Relaxed structures: Hf3BSe3

Films of Hf3BSe3 with (010) faces were cut to different thicknesses. Each has the bulk's composition, and bare surfaces. Indices refer to the conventional cell of the ordered crystal (P21/m). The in-plane lattice was held at the bulk's, and all atoms relaxed.

The (010) surface of Hf3BSe3 (P21/m), 3.6 Å film, relaxed in r2SCAN:
14
Lattice="10.4105 -0.0274 0 -0.061 7.4915 0 0 0 14.7805" pbc="T T F"
Se 8.815 2.625 5.692
Se 4.145 2.825 5.884
Se 9.08 6.197 6.555
Hf 6.584 2.911 6.916
B 3.817 6.469 6.889
Hf 6.246 6.457 7.043
Hf 1.432 6.464 7.21
Hf 8.917 1 7.57
Hf 4.103 1.007 7.737
B 6.532 0.995 7.891
Hf 3.765 4.553 7.864
Se 1.27 1.267 8.225
Se 6.204 4.639 8.896
Se 1.534 4.84 9.089

The (010) surface of Hf3BSe3 (P21/m), 3.6 Å film, relaxed in PBEsol:
14
Lattice="10.26 0.0016 0 -0.0395 7.3924 0 0 0 14.7805" pbc="T T F"
Se 8.717 2.618 5.67
Se 4.059 2.795 5.858
Se 8.965 6.109 6.583
Hf 6.491 2.933 6.885
B 3.779 6.38 6.908
Hf 6.196 6.363 7.049
Hf 1.403 6.363 7.212
Hf 8.818 1.031 7.568
Hf 4.025 1.031 7.731
B 6.441 1.014 7.873
Hf 3.73 4.461 7.895
Se 1.256 1.285 8.197
Se 6.161 4.599 8.922
Se 1.503 4.776 9.11

The (010) surface of Hf3BSe3 (P21/m), 5.3 Å film, relaxed in r2SCAN:
21
Lattice="10.4105 -0.0274 0 -0.061 7.4915 0 0 0 16.561" pbc="T T F"
Se 8.851 2.512 6.021
Se 4.004 2.848 6.07
Se 9.163 6.541 6.35
Hf 6.495 2.643 6.735
Hf 6.161 6.746 6.828
Hf 1.388 6.519 6.876
B 3.861 6.574 7.326
B 6.497 0.98 8.28
Hf 8.932 0.962 8.28
Se 1.246 1.238 8.28
Hf 3.987 1.177 8.28
Se 1.269 4.359 8.28
Hf 3.94 4.48 8.28
Se 6.813 4.687 8.28
B 3.861 6.574 9.235
Hf 1.388 6.519 9.685
Hf 6.161 6.746 9.733
Hf 6.495 2.643 9.826
Se 9.163 6.541 10.211
Se 8.851 2.512 10.54
Se 4.004 2.848 10.491

The (010) surface of Hf3BSe3 (P21/m), 5.3 Å film, relaxed in PBEsol:
21
Lattice="10.26 0.0016 0 -0.0395 7.3924 0 0 0 16.561" pbc="T T F"
Se 8.745 2.518 6.031
Se 3.863 2.827 6.242
Se 8.984 6.438 6.304
Hf 6.384 2.584 6.736
Hf 1.377 6.484 6.85
Hf 6.303 6.677 6.785
B 3.836 6.484 6.877
Hf 3.95 0.964 8.28
B 6.408 0.961 8.28
Hf 8.816 0.957 8.28
Se 1.236 1.27 8.28
Se 1.189 4.377 8.28
Hf 3.875 4.646 8.28
Se 6.684 4.613 8.28
Hf 1.377 6.484 9.711
B 3.836 6.484 9.684
Hf 6.384 2.584 9.825
Hf 6.303 6.677 9.776
Se 3.863 2.827 10.319
Se 8.984 6.438 10.257
Se 8.745 2.518 10.53

The (010) surface of Hf3BSe3 (P21/m), 7.1 Å film, relaxed in r2SCAN:
28
Lattice="10.4105 -0.0274 0 -0.061 7.4915 0 0 0 18.3415" pbc="T T F"
Se 8.619 2.503 5.873
Se 3.854 2.836 6.321
Se 9.082 6.441 6.253
Hf 1.457 6.541 6.72
B 3.845 6.572 6.654
Hf 6.339 2.572 6.846
Hf 6.265 6.724 6.786
Hf 8.804 0.894 8.026
Hf 3.869 4.933 8.146
Hf 4 0.753 8.197
B 6.466 0.884 8.307
Se 1.238 0.997 8.262
Se 6.607 4.661 8.318
Se 1.21 4.683 8.368
Se 3.743 2.803 10.023
Se 9.14 2.781 9.973
B 3.883 6.58 10.035
Se 9.111 6.467 10.079
Hf 6.35 6.711 10.145
Hf 6.48 2.531 10.195
Hf 1.546 6.57 10.315
Hf 4.011 4.892 11.495
Hf 4.085 0.74 11.556
Hf 8.892 0.923 11.621
B 6.505 0.892 11.687
Se 6.496 4.628 12.02
Se 1.267 1.023 12.089
Se 1.731 4.962 12.469

The (010) surface of Hf3BSe3 (P21/m), 7.1 Å film, relaxed in PBEsol:
28
Lattice="10.26 0.0016 0 -0.0395 7.3924 0 0 0 18.3415" pbc="T T F"
Se 8.464 2.401 5.836
Se 3.728 2.816 6.349
Se 8.99 6.316 6.293
B 3.814 6.494 6.675
Hf 6.205 2.549 6.843
Hf 1.433 6.437 6.76
Hf 6.208 6.659 6.78
Hf 8.679 0.891 8.049
Hf 3.917 0.765 8.221
Hf 3.845 4.865 8.184
B 6.353 0.891 8.327
Se 1.205 1.022 8.272
Se 6.574 4.611 8.306
Se 1.193 4.594 8.419
Se 9.028 2.8 9.922
Se 3.646 2.783 10.036
B 3.868 6.503 10.014
Se 9.016 6.372 10.07
Hf 6.303 6.63 10.121
Hf 6.375 2.529 10.158
Hf 1.542 6.503 10.292
Hf 4.015 4.845 11.498
Hf 4.013 0.735 11.561
Hf 8.788 0.957 11.582
B 6.407 0.9 11.667
Se 1.231 1.078 12.049
Se 6.493 4.578 11.993
Se 1.756 4.993 12.505

The (010) surface of Hf3BSe3 (P21/m), 8.9 Å film, relaxed in r2SCAN:
35
Lattice="10.4105 -0.0274 0 -0.061 7.4915 0 0 0 20.122" pbc="T T F"
Se 6.747 1.186 4.625
Se 9.372 6.845 6.177
Se 3.884 2.919 6.464
Hf 6.343 6.941 6.538
Hf 1.692 6.706 6.62
Hf 6.331 2.581 6.653
B 3.966 6.714 6.655
Se 6.803 4.739 8.117
Se 1.388 4.768 8.19
Hf 4.073 5.079 8.206
Hf 4.146 0.817 8.33
Hf 8.976 0.766 8.316
B 6.62 0.955 8.267
Se 1.389 1.113 8.271
Hf 6.679 2.513 10.061
Se 9.309 2.752 10.061
Se 4.045 2.952 10.061
Se 9.215 6.398 10.061
Hf 1.764 6.612 10.061
B 4.049 6.618 10.061
Hf 6.456 6.794 10.061
Hf 4.146 0.817 11.792
Hf 8.976 0.766 11.806
B 6.62 0.955 11.855
Se 1.389 1.113 11.851
Se 1.388 4.768 11.932
Hf 4.073 5.079 11.916
Se 6.803 4.739 12.005
Hf 6.331 2.581 13.469
Hf 1.692 6.706 13.502
B 3.966 6.714 13.467
Hf 6.343 6.941 13.584
Se 3.884 2.919 13.658
Se 9.372 6.845 13.945
Se 6.747 1.186 15.497

The (010) surface of Hf3BSe3 (P21/m), 8.9 Å film, relaxed in PBEsol:
35
Lattice="10.26 0.0016 0 -0.0395 7.3924 0 0 0 20.122" pbc="T T F"
Se 6.659 1.172 4.667
Se 9.227 6.719 6.228
Se 3.814 2.893 6.486
Hf 6.313 6.855 6.584
Hf 6.26 2.578 6.693
Hf 1.653 6.61 6.672
B 3.935 6.633 6.685
Se 1.365 4.68 8.239
Se 6.756 4.692 8.168
Hf 4.044 5.005 8.241
Hf 8.858 0.798 8.339
B 6.519 0.97 8.3
Se 1.356 1.149 8.28
Hf 4.082 0.838 8.352
Hf 6.577 2.542 10.061
Se 9.2 2.779 10.061
Se 3.929 2.934 10.061
Se 9.13 6.316 10.061
Hf 1.737 6.553 10.061
B 4.023 6.555 10.061
Hf 6.409 6.709 10.061
Hf 4.082 0.838 11.77
Hf 8.858 0.798 11.783
B 6.519 0.97 11.822
Se 1.356 1.149 11.841
Se 1.365 4.68 11.883
Hf 4.044 5.005 11.881
Se 6.756 4.692 11.954
Hf 6.26 2.578 13.429
Hf 1.653 6.61 13.45
B 3.935 6.633 13.437
Hf 6.313 6.855 13.538
Se 3.814 2.893 13.636
Se 9.227 6.719 13.894
Se 6.659 1.172 15.455
